Relaxed structures from a DFT study of Ir on Si's site in Si2ON2 (Cmc21)

They can include metastable forms and reference structures, such as a clean host or a free molecule. Learned potentials proposed many of the starting structures, and made any amorphous part.

A periodic cell (IrN32O16Si31, charge +1), relaxed in DD-RSH-CAM:
80
Lattice="8.8846 -5.5009 0 -8.8846 -5.5009 0 0 -5.5009 -9.712" pbc="T T T"
Si -1.565 -10.193 -9.709
Si 7.08 -10.142 -9.707
O -4.498 -12.562 -9.563
O 4.5 -12.617 -9.561
O 0.011 -9.944 -9.49
O -0.275 -15.071 -9.445
N -6.957 -11.727 -8.955
N -2.675 -14.408 -8.942
N 2.636 -14.395 -8.916
N -1.998 -11.677 -8.944
N 2.004 -11.686 -8.946
N 6.913 -11.656 -8.944
N -2.436 -8.92 -8.941
N 2.478 -8.936 -8.95
Si -1.567 -11.825 -7.287
Si 1.579 -11.837 -7.286
Si -2.808 -9.064 -7.272
Si 2.841 -9.078 -7.274
Si 5.956 -9.044 -7.251
Si -1.586 -6.287 -7.275
Si 1.567 -6.327 -7.26
Si -5.938 -9.084 -7.213
O 0.007 -12.133 -7.113
O -0.009 -6.533 -7.067
O -4.378 -9.354 -7.024
O 4.399 -9.331 -6.985
N -2.476 -13.057 -6.515
N 2.487 -13.085 -6.521
N -6.878 -10.335 -6.528
N -1.919 -10.319 -6.517
N 1.952 -10.339 -6.525
N 6.881 -10.3 -6.525
N -2.448 -7.56 -6.519
N 2.441 -7.584 -6.516
Si 1.581 -10.187 -4.858
Si -6.004 -7.445 -4.856
Si -2.858 -7.42 -4.859
Si 2.881 -7.433 -4.864
Si -1.578 -4.67 -4.866
Si 1.573 -4.696 -4.862
Si -1.552 -10.17 -4.849
Si 6.03 -7.413 -4.849
O 0.003 -4.43 -4.684
O 0.019 -9.907 -4.612
O -4.436 -7.177 -4.646
O 4.45 -7.156 -4.647
N -1.963 -11.661 -4.083
N 1.98 -11.693 -4.106
N -6.429 -8.94 -4.106
N -2.449 -8.912 -4.097
N 2.496 -8.936 -4.107
N 6.455 -8.903 -4.091
N -1.989 -6.156 -4.093
N 1.98 -6.189 -4.094
Si 2.94 -9.054 -2.465
Si -2.896 -9.046 -2.45
Si -7.293 -6.368 -2.458
Si -1.583 -6.323 -2.433
Si 1.558 -6.346 -2.438
Si 7.31 -6.288 -2.422
Si -2.804 -3.556 -2.432
Si 2.846 -3.609 -2.449
O 0.015 -11.944 -2.172
O -4.464 -9.327 -2.248
O 4.5 -9.277 -2.223
O -0.01 -6.624 -2.236
N 2.14 -10.399 -1.715
N -2.062 -10.322 -1.659
N -6.476 -7.636 -1.677
N -2.491 -7.566 -1.664
N 2.442 -7.615 -1.652
N 6.499 -7.581 -1.655
N 1.98 -4.866 -1.664
N -1.953 -4.827 -1.66
Ir 1.418 -10.042 -0.001
Si -2.929 -7.389 -0.012
Si 2.937 -7.37 -0.029
Si 1.581 -4.696 -0.003
Si 2.848 -1.958 -0.038
Si -2.813 -1.938 -0.008

A periodic cell (IrN32O16Si31, net moment 1 μB), relaxed in DD-RSH-CAM:
80
Lattice="8.8846 -5.5009 0 -8.8846 -5.5009 0 0 -5.5009 -9.712" pbc="T T T"
Si -2.956 -12.863 -9.711
Si -1.55 -10.168 -9.699
Si -2.835 -7.413 -9.707
O 4.468 -12.657 -9.565
O -4.518 -12.514 -9.579
Si 7.113 -10.081 -9.632
O 0.032 -9.939 -9.499
O -0.325 -15.01 -9.175
N 1.991 -11.711 -8.965
N 2.52 -8.97 -8.968
N 1.871 -6.293 -8.974
N 2.549 -14.423 -8.936
N -2.008 -11.651 -8.936
N 6.869 -11.627 -8.923
N -2.416 -8.894 -8.931
N 6.127 -8.882 -8.931
Si 1.576 -11.862 -7.305
Si -1.574 -11.803 -7.281
Si -5.981 -9.105 -7.284
Si 2.837 -9.089 -7.284
Si -2.833 -9.047 -7.271
Si -1.602 -6.269 -7.266
Si 1.547 -6.339 -7.293
Si 5.936 -9.02 -7.236
O -0.004 -12.11 -7.106
O -4.402 -9.34 -7.064
O -0.032 -6.53 -7.043
O 4.39 -9.318 -6.935
N 2.471 -13.113 -6.537
N -2.479 -13.033 -6.502
N -6.867 -10.367 -6.537
N 1.958 -10.361 -6.547
N -1.938 -10.299 -6.504
N 6.866 -10.279 -6.512
N 2.416 -7.602 -6.529
N -2.464 -7.546 -6.508
Si 1.597 -10.213 -4.877
Si -6.01 -7.48 -4.884
Si 2.881 -7.457 -4.883
Si -1.568 -4.651 -4.862
Si 1.59 -4.726 -4.881
Si -1.545 -10.149 -4.841
Si -2.86 -7.406 -4.847
Si 6.038 -7.385 -4.833
O 4.451 -7.155 -4.658
O 0.018 -4.443 -4.69
O 0.033 -9.909 -4.632
O -4.443 -7.193 -4.648
N 1.963 -11.736 -4.151
N -1.967 -11.626 -4.053
N -6.403 -8.977 -4.119
N 2.525 -8.967 -4.134
N -2.418 -8.884 -4.073
N 6.5 -8.865 -4.081
N 1.976 -6.219 -4.105
N -2.004 -6.13 -4.081
Si 2.965 -9.094 -2.48
Si -7.242 -6.369 -2.482
Si 2.869 -3.633 -2.458
Si -2.865 -9.033 -2.423
Si 1.57 -6.374 -2.446
Si -1.581 -6.3 -2.423
Si 7.344 -6.248 -2.389
Si -2.771 -3.517 -2.424
O -4.434 -9.349 -2.252
O 4.541 -9.234 -2.25
O 0.051 -11.934 -2.172
O -0.01 -6.614 -2.245
N 2.246 -10.455 -1.775
N -6.464 -7.668 -1.694
N 2.437 -7.65 -1.677
N 2.002 -4.892 -1.677
N -1.931 -4.798 -1.653
N -1.99 -10.273 -1.613
N -2.496 -7.536 -1.65
N 6.516 -7.542 -1.637
Ir 1.325 -10.131 -0.089
Si 2.895 -7.449 -0.028
Si 1.605 -4.719 -0.013
Si 2.835 -1.962 -0.044

A periodic cell (IrN32O16Si31, charge -1), relaxed in DD-RSH-CAM:
80
Lattice="8.8846 -5.5009 0 -8.8846 -5.5009 0 0 -5.5009 -9.712" pbc="T T T"
Si -2.984 -12.851 -9.675
O 4.448 -12.714 -9.657
Si -1.551 -10.156 -9.673
Si -2.842 -7.404 -9.69
O -4.55 -12.537 -9.554
Si 7.166 -10.07 -9.533
O 0.04 -9.971 -9.495
N 2.491 -14.497 -8.98
N 1.998 -11.755 -8.982
N 2.528 -9.006 -8.981
N 1.785 -6.332 -8.999
O -0.308 -15.186 -8.939
N -2.037 -11.627 -8.908
N 6.768 -11.616 -8.866
N -2.407 -8.88 -8.902
N 6.153 -8.848 -8.891
Si -6.029 -9.151 -7.351
Si 1.586 -11.887 -7.324
Si -1.574 -11.785 -7.261
Si 2.838 -9.092 -7.298
Si 1.492 -6.343 -7.338
Si -2.864 -9.046 -7.25
Si 5.946 -8.996 -7.205
Si -1.634 -6.264 -7.239
O -0.003 -12.076 -7.11
O -4.432 -9.357 -7.088
O -0.075 -6.561 -6.996
O 4.393 -9.277 -6.926
N 2.458 -13.153 -6.559
N 1.988 -10.388 -6.564
N 2.398 -7.605 -6.557
N -2.447 -13.017 -6.463
N -6.884 -10.398 -6.544
N -1.952 -10.288 -6.467
N 6.834 -10.277 -6.469
N -2.499 -7.548 -6.474
Si 1.629 -10.229 -4.895
Si -6.033 -7.524 -4.907
Si 2.908 -7.467 -4.921
Si 1.594 -4.768 -4.894
Si -1.516 -10.121 -4.813
Si -2.882 -7.406 -4.816
Si 6.08 -7.352 -4.796
Si -1.567 -4.65 -4.842
O 0.068 -9.869 -4.651
O 4.482 -7.124 -4.676
O 0.022 -4.494 -4.672
O -4.47 -7.224 -4.629
N 1.922 -11.782 -4.185
N 2.599 -8.992 -4.18
N -6.403 -9.018 -4.128
N 6.573 -8.826 -4.057
N 1.983 -6.259 -4.114
N -2.05 -6.111 -4.053
N -1.898 -11.602 -3.993
N -2.397 -8.869 -4.029
Si 3.045 -9.103 -2.516
Si 1.56 -6.411 -2.459
Si -7.122 -6.326 -2.483
Si 2.865 -3.658 -2.461
Si -2.859 -9.023 -2.375
Si -1.606 -6.286 -2.403
Si -2.686 -3.449 -2.402
O -4.43 -9.362 -2.252
O 4.622 -8.997 -2.287
O -0.033 -6.61 -2.264
Si 7.434 -6.171 -2.314
O 0.168 -11.675 -2.038
N -6.344 -5.016 -1.842
N -6.488 -7.706 -1.701
N 2.375 -7.713 -1.697
N 2.005 -4.93 -1.687
N -2.522 -7.51 -1.617
N 6.664 -7.511 -1.582
N -1.934 -4.779 -1.629
N -1.967 -10.227 -1.539
Ir 1.269 -10.2 -0.294
Si 2.863 -7.543 -0.044
Si 1.618 -4.758 -0.019
Si 2.787 -1.963 -0.035

A periodic cell (IrN32O16Si31, charge -2, net moment 1 μB), relaxed in DD-RSH-CAM:
80
Lattice="8.8846 -5.5009 0 -8.8846 -5.5009 0 0 -5.5009 -9.712" pbc="T T T"
Si -2.978 -12.877 -9.683
Si -1.561 -10.163 -9.677
Si -2.848 -7.397 -9.695
O 4.472 -12.583 -9.65
O -4.533 -12.522 -9.554
Si 7.228 -10.089 -9.526
O 0.027 -9.94 -9.5
N 2.612 -14.402 -8.953
N 1.986 -11.717 -8.978
N 2.547 -9.002 -8.981
N 1.765 -6.394 -8.979
N -2.015 -11.652 -8.918
N 6.841 -11.647 -8.877
N -2.442 -8.895 -8.911
N 6.128 -8.892 -8.928
O -0.352 -15.13 -8.76
Si -5.989 -9.101 -7.351
Si 1.601 -11.871 -7.316
Si -1.559 -11.807 -7.268
Si 2.831 -9.072 -7.295
Si 1.513 -6.316 -7.341
Si -2.853 -9.05 -7.244
Si 5.941 -9.021 -7.235
Si -1.6 -6.258 -7.238
O 0.011 -12.09 -7.098
O -4.406 -9.353 -7.004
O -0.051 -6.523 -6.952
O 4.387 -9.276 -6.93
N 1.973 -10.36 -6.558
N 2.486 -13.116 -6.537
N -2.451 -13.041 -6.484
N -6.861 -10.363 -6.547
N -1.933 -10.302 -6.491
N 6.805 -10.294 -6.462
N -2.454 -7.556 -6.48
N 2.401 -7.587 -6.544
Si 1.632 -10.228 -4.878
Si -6.001 -7.495 -4.895
Si 2.878 -7.454 -4.91
Si 1.602 -4.729 -4.903
Si -1.525 -10.148 -4.827
Si -2.847 -7.418 -4.823
Si 6.045 -7.373 -4.82
Si -1.566 -4.65 -4.844
O 4.457 -7.137 -4.683
O 0.022 -4.444 -4.688
O 0.056 -9.918 -4.641
O -4.428 -7.22 -4.627
N 1.979 -11.758 -4.185
N 2.557 -8.961 -4.164
N -6.384 -8.992 -4.12
N 6.524 -8.848 -4.062
N 1.976 -6.221 -4.116
N -2.006 -6.129 -4.053
N -1.986 -11.605 -4.027
N -2.377 -8.882 -4.034
Si 2.97 -9.093 -2.487
Si 1.587 -6.371 -2.452
Si -7.202 -6.342 -2.485
Si 2.893 -3.629 -2.453
Si -2.822 -9.054 -2.375
Si -1.581 -6.296 -2.398
Si 7.394 -6.243 -2.367
Si -2.751 -3.49 -2.405
O 0.076 -12.035 -2.321
O 4.565 -9.148 -2.268
O -4.4 -9.376 -2.25
O -0.006 -6.594 -2.24
N 2.309 -10.459 -1.867
N -6.432 -7.67 -1.703
N 2.451 -7.629 -1.704
N 2.002 -4.883 -1.684
N -1.9 -10.26 -1.555
N -2.487 -7.535 -1.621
N 6.571 -7.536 -1.607
N -1.944 -4.795 -1.632
Ir 1.172 -10.204 -0.212
Si 2.898 -7.489 -0.026
Si 1.614 -4.727 -0.014
Si 2.793 -1.948 -0.029

A periodic cell (IrN32O16Si31, charge -3, net moment 2 μB), relaxed in DD-RSH-CAM:
80
Lattice="8.8846 -5.5009 0 -8.8846 -5.5009 0 0 -5.5009 -9.712" pbc="T T T"
Si 2.85 -12.987 -9.701
Si 2.838 -7.43 -9.701
O -4.447 -12.671 -9.559
O 4.43 -12.638 -9.567
Si 7.493 -10.161 -9.614
O 0.009 -9.917 -9.535
N -2.458 -14.399 -8.961
N -1.991 -11.654 -8.954
N 1.968 -11.686 -8.961
N 6.891 -11.694 -8.994
N 2.519 -8.982 -8.965
N -2.465 -8.91 -8.966
N 2.475 -14.391 -8.914
N 1.937 -6.318 -8.893
O 8.478 -10.192 -8.16
Si -1.325 -6.077 -7.403
Si -1.576 -11.783 -7.293
Si 1.594 -11.838 -7.296
Si -5.999 -9.074 -7.327
Si 2.893 -9.071 -7.295
Si -2.822 -8.966 -7.28
Si 6.051 -9.049 -7.294
Si 1.609 -6.337 -7.277
O 0.002 -12.041 -7.092
O -4.398 -9.251 -7.053
O 4.469 -9.293 -7.103
O 0.081 -6.715 -6.856
N -2.364 -7.492 -6.561
N 2.45 -13.092 -6.509
N -2.447 -13.042 -6.516
N -6.807 -10.356 -6.494
N -1.963 -10.285 -6.533
N 2.021 -10.344 -6.53
N 2.519 -7.599 -6.505
N 6.791 -10.32 -6.436
Si 1.623 -10.196 -4.861
Si -1.55 -10.148 -4.871
Si -5.989 -7.448 -4.878
Si -2.808 -7.393 -4.928
Si 2.896 -7.444 -4.864
Si 6.047 -7.402 -4.854
Si -1.578 -4.668 -4.851
Si 1.605 -4.694 -4.876
O 0.037 -9.932 -4.682
O -4.406 -7.187 -4.698
O 0.018 -4.428 -4.686
O 4.47 -7.153 -4.639
N 2.009 -11.704 -4.128
N -1.986 -11.63 -4.099
N -6.41 -8.932 -4.093
N -2.409 -8.88 -4.102
N 2.511 -8.931 -4.117
N 6.463 -8.885 -4.075
N 2.004 -6.183 -4.09
N -1.985 -6.144 -4.067
Si -7.315 -6.309 -2.454
Si -2.827 -9.06 -2.432
Si 2.842 -9.085 -2.426
Si -1.572 -6.299 -2.424
Si 1.603 -6.32 -2.432
Si 7.305 -6.279 -2.421
Si 2.876 -3.551 -2.432
Si -2.867 -3.542 -2.428
O -0.013 -12.152 -2.333
O -4.424 -9.288 -2.268
O 4.445 -9.323 -2.248
O 0.012 -6.537 -2.235
N 1.907 -10.312 -1.821
N -1.988 -10.312 -1.658
N -6.438 -7.581 -1.669
N -2.442 -7.557 -1.665
N 2.472 -7.57 -1.679
N 6.415 -7.558 -1.679
N -1.982 -4.806 -1.661
N 2.004 -4.825 -1.67
Ir 0.9 -10.171 -0.071
Si -2.87 -7.435 -0.006
Si -1.581 -4.659 0
Si 1.597 -4.696 -0.004
Si -2.881 -1.904 -0.012

A periodic cell (IrN32O16Si31, charge -4, net moment 1 μB), relaxed in DD-RSH-CAM:
80
Lattice="8.8846 -5.5009 0 -8.8846 -5.5009 0 0 -5.5009 -9.712" pbc="T T T"
Si 2.919 -12.962 -9.698
Si -1.607 -10.181 -9.709
Si 1.582 -10.195 -9.706
Si 7.548 -10.213 -9.678
Si 2.819 -7.402 -9.695
O -4.451 -12.685 -9.569
O 4.474 -12.501 -9.632
O -0.014 -9.937 -9.523
N -2.481 -14.452 -8.984
N -1.994 -11.687 -8.959
N 1.983 -11.682 -8.954
N 6.919 -11.718 -8.982
N 2.49 -8.966 -8.962
N -2.504 -8.929 -8.966
N -6.153 -8.882 -8.919
N 1.937 -6.283 -8.897
O 8.462 -10.158 -8.08
Si -1.285 -6.033 -7.417
Si -1.565 -11.811 -7.302
Si 1.607 -11.835 -7.291
Si -5.929 -9.061 -7.316
Si 2.879 -9.055 -7.296
Si 6.044 -9.084 -7.319
Si -2.802 -8.974 -7.264
Si 1.615 -6.302 -7.291
O 0.015 -12.064 -7.101
O 4.453 -9.298 -7.107
O -4.354 -9.276 -6.927
O 0.099 -6.696 -6.838
N -2.342 -7.508 -6.552
N -2.442 -13.072 -6.534
N 2.467 -13.08 -6.501
N -6.786 -10.332 -6.492
N -1.931 -10.305 -6.548
N 2.007 -10.329 -6.523
N 2.523 -7.577 -6.51
N 6.741 -10.355 -6.42
Si -1.555 -10.17 -4.878
Si -5.996 -7.429 -4.861
Si -2.812 -7.412 -4.934
Si 2.89 -7.429 -4.868
Si 6.042 -7.431 -4.874
Si -1.593 -4.691 -4.852
Si 1.601 -4.679 -4.884
Si 1.619 -10.187 -4.846
O 0.029 -9.935 -4.676
O -4.407 -7.184 -4.683
O 0.006 -4.439 -4.696
O 4.47 -7.162 -4.649
N -1.992 -11.659 -4.13
N 2.019 -11.68 -4.104
N -6.441 -8.91 -4.083
N -2.43 -8.907 -4.114
N 2.495 -8.906 -4.115
N 6.451 -8.909 -4.077
N -1.98 -6.17 -4.064
N 2.009 -6.164 -4.086
O -0.03 -12.184 -2.419
Si -2.855 -9.09 -2.445
Si 2.825 -9.071 -2.415
Si -7.352 -6.262 -2.416
Si -1.575 -6.327 -2.421
Si 1.606 -6.31 -2.425
Si 7.294 -6.304 -2.446
Si -2.877 -3.56 -2.428
Si 2.842 -3.521 -2.422
O -4.458 -9.265 -2.277
O 4.434 -9.328 -2.258
O 0.014 -6.543 -2.238
N 1.859 -10.259 -1.815
N -2.056 -10.364 -1.695
N -6.466 -7.554 -1.658
N -2.444 -7.589 -1.674
N 6.438 -7.593 -1.68
N 2.495 -7.543 -1.676
N -1.997 -4.833 -1.661
N 1.979 -4.807 -1.665
Ir 0.857 -10.055 -0.015
Si -2.876 -7.481 -0.011
Si -2.861 -1.897 -0.014

A periodic cell (IrN32O16Si31, charge -5), relaxed in DD-RSH-CAM:
80
Lattice="8.8846 -5.5009 0 -8.8846 -5.5009 0 0 -5.5009 -9.712" pbc="T T T"
Si 2.864 -12.979 -9.682
O -4.396 -12.773 -9.658
Si 1.575 -10.192 -9.692
Si 2.876 -7.433 -9.678
O 4.437 -12.564 -9.619
O -0.022 -9.924 -9.532
N -2.45 -14.459 -8.993
N -1.985 -11.692 -8.984
N 6.863 -11.687 -9.014
N -2.513 -8.933 -8.988
N 2.594 -14.359 -8.881
N 1.961 -11.675 -8.937
N 2.481 -8.978 -8.927
N -6.642 -11.737 -8.802
O 8.515 -10.245 -8.147
Si -1.252 -6.038 -7.491
Si 6.039 -9.102 -7.35
Si 1.59 -11.852 -7.272
Si -1.583 -11.82 -7.32
Si -5.978 -9.071 -7.307
Si 2.868 -9.081 -7.261
Si -2.831 -8.981 -7.288
Si 1.658 -6.315 -7.29
O -0.008 -12.081 -7.094
O 4.451 -9.339 -7.102
O -4.386 -9.298 -6.975
O 0.119 -6.77 -6.935
N -2.479 -13.078 -6.562
N -1.95 -10.312 -6.577
N -2.372 -7.518 -6.577
N 2.445 -13.09 -6.468
N 1.991 -10.353 -6.491
N -6.813 -10.342 -6.458
N 6.796 -10.35 -6.463
N 2.51 -7.608 -6.476
Si -2.842 -7.417 -4.963
Si -1.581 -10.174 -4.902
Si 6.016 -7.442 -4.9
Si -1.596 -4.704 -4.876
Si 1.593 -4.687 -4.856
Si 1.596 -10.225 -4.8
Si 2.868 -7.452 -4.848
Si -6.037 -7.415 -4.82
O -0.001 -9.937 -4.677
O -4.431 -7.181 -4.679
O -0.004 -4.458 -4.671
O 4.449 -7.191 -4.637
N -2.044 -11.657 -4.17
N -6.458 -8.917 -4.063
N -2.468 -8.913 -4.149
N 2.476 -8.92 -4.101
N 6.439 -8.92 -4.107
N -1.993 -6.18 -4.091
N 2.007 -6.173 -4.073
N 1.973 -11.7 -4.049
O -0.098 -12.256 -2.559
Si -2.878 -9.092 -2.479
Si 7.25 -6.316 -2.483
Si -2.88 -3.566 -2.452
Si 2.827 -9.068 -2.412
Si -1.573 -6.331 -2.45
Si 1.606 -6.315 -2.415
Si 2.813 -3.515 -2.404
O 4.437 -9.327 -2.282
O -4.48 -9.238 -2.284
O 0.013 -6.53 -2.257
Si -7.461 -6.261 -2.261
N -2.115 -10.383 -1.75
N 1.925 -10.271 -1.826
N -2.416 -7.606 -1.71
N 6.401 -7.598 -1.701
N 2.496 -7.54 -1.673
N -1.997 -4.837 -1.685
N -6.514 -7.584 -1.609
N 1.978 -4.818 -1.647
Ir 0.849 -10.312 -0.089
Si -1.29 -10.186 -0.053
Si -2.825 -7.51 -0.044
Si -1.611 -4.679 -0.017
Si -2.886 -1.89 -0.029

A periodic cell (IrN32O16Si31, charge -1, net moment 2 μB), relaxed in DD-RSH-CAM:
80
Lattice="8.8846 -5.5009 0 -8.8846 -5.5009 0 0 -5.5009 -9.712" pbc="T T T"
Si -2.982 -12.867 -9.691
Si -1.559 -10.163 -9.684
Si -2.831 -7.394 -9.698
O 4.492 -12.556 -9.614
Si 7.168 -10.084 -9.582
O -4.545 -12.525 -9.544
O 0.026 -9.943 -9.49
O -0.319 -15.082 -9.002
N 1.982 -11.718 -8.969
N 2.553 -9.021 -8.972
N 1.739 -6.427 -8.973
N 2.652 -14.372 -8.941
N -2.025 -11.647 -8.923
N 6.877 -11.637 -8.895
N -2.435 -8.889 -8.921
N 6.131 -8.884 -8.923
Si 1.586 -11.874 -7.308
Si -1.57 -11.8 -7.274
Si -5.963 -9.094 -7.315
Si 2.839 -9.098 -7.285
Si -2.834 -9.043 -7.253
Si 1.527 -6.356 -7.312
Si 5.939 -9.017 -7.228
Si -1.593 -6.264 -7.243
O -0.001 -12.104 -7.107
O -4.389 -9.341 -7.002
O 4.393 -9.305 -6.923
O -0.041 -6.52 -6.945
N -6.848 -10.374 -6.562
N 2.473 -13.118 -6.526
N -2.469 -13.03 -6.49
N 1.969 -10.373 -6.544
N -1.925 -10.294 -6.495
N 6.847 -10.28 -6.49
N 2.409 -7.614 -6.53
N -2.457 -7.547 -6.488
Si 1.618 -10.227 -4.872
Si -6.002 -7.491 -4.882
Si 2.879 -7.463 -4.892
Si 1.605 -4.73 -4.908
Si -1.558 -4.646 -4.854
Si -1.532 -10.147 -4.83
Si -2.849 -7.407 -4.829
Si 6.041 -7.379 -4.823
O 4.453 -7.158 -4.663
O 0.03 -4.44 -4.701
O 0.048 -9.925 -4.63
O -4.432 -7.208 -4.635
N 1.985 -11.746 -4.153
N -6.388 -8.991 -4.12
N 2.538 -8.969 -4.139
N 6.52 -8.854 -4.068
N 1.976 -6.221 -4.116
N -2.003 -6.121 -4.064
N -1.984 -11.611 -4.038
N -2.388 -8.877 -4.049
Si 2.969 -9.087 -2.478
Si -7.222 -6.364 -2.476
Si 1.58 -6.373 -2.452
Si 2.883 -3.636 -2.454
Si -2.842 -9.042 -2.397
Si -1.58 -6.299 -2.407
Si 7.369 -6.248 -2.38
Si -2.759 -3.506 -2.413
O 0.063 -11.996 -2.254
O -4.414 -9.373 -2.252
O 4.554 -9.217 -2.258
O -0.007 -6.615 -2.243
N 2.251 -10.444 -1.807
N -6.441 -7.673 -1.694
N 2.47 -7.624 -1.693
N 1.995 -4.888 -1.681
N -1.936 -10.266 -1.584
N -2.505 -7.53 -1.632
N 6.54 -7.539 -1.622
N -1.93 -4.795 -1.64
Ir 1.314 -10.138 -0.116
Si 2.924 -7.439 -0.027
Si 1.604 -4.731 -0.011
Si 2.794 -1.981 -0.019

A periodic cell (IrN32O16Si31, charge -2, net moment 1 μB), relaxed in HSE06:
80
Lattice="8.8846 -5.5009 0 -8.8846 -5.5009 0 0 -5.5009 -9.712" pbc="T T T"
Si -2.974 -12.875 -9.685
Si -1.555 -10.146 -9.682
Si -2.841 -7.365 -9.692
O 4.468 -12.53 -9.588
O -4.533 -12.475 -9.516
Si 7.354 -10.064 -9.537
O 0.034 -9.879 -9.466
N 2.607 -14.432 -8.978
N 1.952 -11.728 -8.99
N 2.58 -9.008 -8.998
N 6.142 -8.907 -8.957
N 1.727 -6.399 -9.004
N -1.993 -11.649 -8.934
N 6.919 -11.634 -8.897
N -2.462 -8.885 -8.928
O -0.326 -14.997 -8.631
Si -5.993 -9.116 -7.36
Si 1.591 -11.879 -7.318
Si -1.562 -11.808 -7.275
Si -2.856 -9.051 -7.257
Si 2.845 -9.087 -7.305
Si 5.954 -9.031 -7.257
Si 1.512 -6.334 -7.344
Si -1.591 -6.265 -7.24
O 0.005 -12.136 -7.058
O -4.408 -9.403 -6.996
O 4.401 -9.339 -6.92
O -0.044 -6.579 -6.906
N 2.508 -13.116 -6.556
N -6.878 -10.369 -6.561
N 1.95 -10.358 -6.57
N 2.435 -7.59 -6.562
N -2.485 -13.031 -6.502
N -1.909 -10.289 -6.507
N 6.831 -10.291 -6.47
N -2.49 -7.546 -6.494
Si 1.627 -10.226 -4.882
Si -5.999 -7.495 -4.902
Si 2.878 -7.457 -4.911
Si 1.6 -4.73 -4.91
Si -1.526 -10.133 -4.834
Si -2.852 -7.4 -4.825
Si 6.038 -7.363 -4.828
Si -1.567 -4.634 -4.847
O 4.448 -7.088 -4.65
O 0.026 -4.387 -4.662
O 0.057 -9.862 -4.614
O -4.435 -7.156 -4.601
N 1.948 -11.769 -4.197
N 2.581 -8.978 -4.167
N -6.352 -9.007 -4.137
N 6.494 -8.845 -4.067
N 1.943 -6.236 -4.129
N -1.984 -6.121 -4.063
N -1.973 -11.6 -4.043
N -2.402 -8.876 -4.048
Si 2.95 -9.117 -2.474
Si -7.222 -6.37 -2.494
Si 1.578 -6.385 -2.455
Si 2.906 -3.647 -2.462
Si -2.816 -9.056 -2.376
Si -1.583 -6.297 -2.401
Si 7.394 -6.245 -2.375
Si -2.767 -3.49 -2.403
O 0.063 -12.141 -2.312
O -4.39 -9.444 -2.23
O 4.549 -9.235 -2.22
O -0.012 -6.657 -2.211
N 2.215 -10.458 -1.848
N -6.396 -7.672 -1.719
N 2.475 -7.628 -1.711
N 1.977 -4.883 -1.7
N -1.842 -10.238 -1.576
N -2.524 -7.52 -1.638
N 6.519 -7.514 -1.623
N -1.908 -4.779 -1.646
Ir 1.108 -10.19 -0.178
Si 2.896 -7.487 -0.027
Si 1.612 -4.721 -0.021
Si 2.801 -1.944 -0.039

A periodic cell (IrN32O16Si31, charge -2, net moment 1 μB), relaxed in DD-RSH-CAM:
80
Lattice="8.8846 -5.5009 0 -8.8846 -5.5009 0 0 -5.5009 -9.712" pbc="T T T"
Si -2.974 -12.878 -9.681
Si -1.561 -10.162 -9.678
Si -2.854 -7.4 -9.695
O 4.466 -12.588 -9.647
O -4.531 -12.525 -9.551
Si 7.238 -10.096 -9.522
O 0.028 -9.934 -9.502
N 2.599 -14.401 -8.953
N 1.982 -11.715 -8.98
N 2.548 -9 -8.985
N 1.766 -6.388 -8.98
N -2.01 -11.653 -8.919
N 6.833 -11.651 -8.879
N -2.445 -8.898 -8.913
N 6.139 -8.893 -8.929
O -0.356 -15.17 -8.724
Si -5.991 -9.099 -7.353
Si 1.6 -11.868 -7.315
Si -1.559 -11.807 -7.267
Si 2.834 -9.07 -7.298
Si 1.517 -6.316 -7.342
Si -2.853 -9.049 -7.245
Si 5.946 -9.021 -7.236
Si -1.598 -6.261 -7.24
O 0.011 -12.092 -7.094
O -4.408 -9.352 -7.008
O -0.046 -6.53 -6.954
O 4.391 -9.278 -6.936
N 1.972 -10.356 -6.559
N 2.489 -13.112 -6.539
N -2.45 -13.041 -6.483
N -6.863 -10.36 -6.549
N -1.934 -10.302 -6.49
N 6.809 -10.294 -6.461
N -2.453 -7.558 -6.478
N 2.406 -7.586 -6.544
Si 1.632 -10.225 -4.878
Si -5.999 -7.493 -4.897
Si 2.881 -7.45 -4.91
Si 1.603 -4.724 -4.905
Si -1.525 -10.148 -4.827
Si -2.845 -7.418 -4.823
Si 6.046 -7.372 -4.82
Si -1.566 -4.65 -4.843
O 4.458 -7.132 -4.681
O 0.023 -4.441 -4.687
O 0.056 -9.917 -4.639
O -4.427 -7.218 -4.628
N 1.98 -11.756 -4.187
N 2.558 -8.957 -4.168
N -6.383 -8.99 -4.12
N 6.52 -8.849 -4.061
N 1.975 -6.217 -4.117
N -2.003 -6.129 -4.053
N -1.983 -11.606 -4.026
N -2.379 -8.882 -4.034
Si 2.967 -9.09 -2.491
Si 1.587 -6.368 -2.452
Si -7.205 -6.341 -2.489
Si 2.897 -3.625 -2.453
Si -2.819 -9.055 -2.374
Si -1.58 -6.297 -2.398
Si 7.394 -6.245 -2.365
Si -2.755 -3.491 -2.404
O 0.075 -12.047 -2.32
O 4.561 -9.159 -2.265
O -4.397 -9.378 -2.247
O -0.005 -6.593 -2.239
N 2.287 -10.448 -1.874
N -6.426 -7.664 -1.705
N 2.453 -7.626 -1.706
N 2.001 -4.878 -1.687
N -1.895 -10.26 -1.553
N -2.485 -7.537 -1.62
N 6.564 -7.535 -1.608
N -1.944 -4.796 -1.633
Ir 1.162 -10.205 -0.215
Si 2.893 -7.489 -0.026
Si 1.613 -4.724 -0.015
Si 2.794 -1.944 -0.028
